Relaxed structures: LaYNb2O8

One point defect at a time was put into LaYNb2O8: O vacancy (site 1 of 4); Nb vacancy (site 2 of 2); La-on-Nb antisite (site 2 of 2). The perfect cell has 24 atoms. Its lattice was held, and the atoms relaxed.

A neutral O vacancy (site 1 of 4) in LaYNb2O8 (C2), 24-atom cell, relaxed in PBEsol (Quantum ESPRESSO):
23
Lattice="0.2352 -5.5798 3.8773 0.2352 5.5798 3.8773 -7.1182 0 0.0122" pbc="T T T"
O -2.075 0.315 0.294
O -6.984 -0.362 1.779
La -5.217 1.458 1.911
Nb -1.64 1.129 1.968
O -6.547 -3.249 2.348
O -3.025 2.31 2.362
O -1.887 -2.241 3.515
O -5.443 3.262 3.57
O -5.006 -5.295 3.702
O -1.481 0.321 3.708
Y -6.852 -1.453 3.866
Nb -3.294 -1.115 3.925
Y -3.302 4.087 3.852
Nb -6.838 4.416 3.884
O -5.203 0.346 4.068
O -1.16 3.281 4.15
O -4.736 -2.265 4.153
O -0.057 -3.234 5.362
O -3.619 2.373 5.418
O -3.16 -0.333 5.699
Nb -4.946 1.119 5.817
La -1.421 1.472 5.855
O 0.27 -0.385 6.01

A neutral Nb vacancy (site 2 of 2) in LaYNb2O8 (C2), 24-atom cell, spin-polarized, relaxed in PBEsol (Quantum ESPRESSO):
23
Lattice="0.2352 -5.5798 3.8773 0.2352 5.5798 3.8773 -7.1182 0 0.0122" pbc="T T T"
La -5.26 1.495 1.836
O 0.055 -0.345 1.945
Nb -1.711 1.168 1.977
O -3.57 -0.347 2.216
O -3.061 2.39 2.372
O -1.926 -2.255 3.565
O -5.577 3.231 3.568
O -1.542 0.399 3.768
O -5.145 -5.454 3.908
Y -3.412 4.225 3.851
Nb -6.808 4.55 3.924
Nb -3.32 -1.091 3.963
O -4.892 -2.104 4.139
Y 0.086 -1.26 4.107
O -1.857 -5.14 4.155
O -5.086 0.568 4.272
O -1.189 3.385 4.375
O -0.13 -3.216 5.331
O -5.011 1.443 5.346
O -3.901 2.172 5.329
O -2.993 -0.452 5.717
La -1.549 1.479 5.865
O 0.02 -0.34 6.071

A neutral La-on-Nb antisite (site 2 of 2) in LaYNb2O8 (C2), 24-atom cell, spin-polarized, relaxed in PBEsol (Quantum ESPRESSO):
24
Lattice="0.2352 -5.5798 3.8773 0.2352 5.5798 3.8773 -7.1182 0 0.0122" pbc="T T T"
O 0.01 -0.333 1.728
Nb -1.662 1.129 1.942
La -5.221 1.326 1.948
O -6.86 -2.768 2.214
O -3.334 -0.333 2.156
O -3.037 2.332 2.38
O -1.936 -2.272 3.71
O -1.263 0.439 3.699
O -5.383 3.027 3.682
Nb -3.493 -1.259 3.847
Y -3.242 4.167 3.801
O -5 -5.557 3.878
O -5.206 0.023 3.895
Nb -6.713 4.321 3.926
Y 0.153 -1.413 3.96
O -1.826 -5.14 4.061
O -4.823 -2.553 4.091
O -1.153 3.308 4.051
O -0.051 -3.247 5.381
O -3.133 -0.417 5.534
O -3.346 2.811 5.559
La -4.986 1.294 5.825
La -1.427 1.53 5.819
O 0.28 -0.417 6.103
